Relaxed structures: TaNb

The outermost plane of Nb on both faces of a (100) film of TaNb was replaced by Ti, V or Hf. The film has 12 atoms in its cell. They relaxed, at the in-plane lattice that an earlier step gave it.

A (100) film of TaNb, about 10 Å thick ({100} on the underlying cubic axes), relaxed in PBEsol (GPAW):
12
Lattice="4.6306 0 0 0 4.6467 0 0 0 21.1785" pbc="T T F"
Nb 2.315 0 6.645
Ta 0 2.323 6.695
Ta 0 0 8.123
Nb 2.315 2.323 8.106
Nb 2.315 0 9.739
Ta 0 2.323 9.732
Ta 0 0 11.446
Nb 2.315 2.323 11.44
Nb 2.315 0 13.073
Ta 0 2.323 13.055
Ta 0 0 14.483
Nb 2.315 2.323 14.533

A (100) film of TaNb, about 10 Å thick ({100} on the underlying cubic axes), with Ti for the outermost Nb, relaxed in PBEsol (GPAW):
12
Lattice="4.6306 0 0 0 4.6467 0 0 0 20.8917" pbc="T T F"
Ti 2.315 0 6.505
Ta 0 2.323 6.553
Ta 0 0 8
Nb 2.315 2.323 7.972
Nb 2.315 0 9.6
Ta 0 2.323 9.598
Ta 0 0 11.294
Nb 2.315 2.323 11.292
Nb 2.315 0 12.919
Ta 0 2.323 12.892
Ta 0 0 14.339
Ti 2.315 2.323 14.386

A (100) film of TaNb, about 10 Å thick ({100} on the underlying cubic axes), with Hf for the outermost Nb, relaxed in PBEsol (GPAW):
12
Lattice="4.6306 0 0 0 4.6467 0 0 0 20.8917" pbc="T T F"
Hf 2.315 0 6.328
Ta 0 2.323 6.538
Ta 0 0 8.009
Nb 2.315 2.323 7.975
Nb 2.315 0 9.59
Ta 0 2.323 9.6
Ta 0 0 11.291
Nb 2.315 2.323 11.302
Nb 2.315 0 12.917
Ta 0 2.323 12.883
Ta 0 0 14.354
Hf 2.315 2.323 14.564
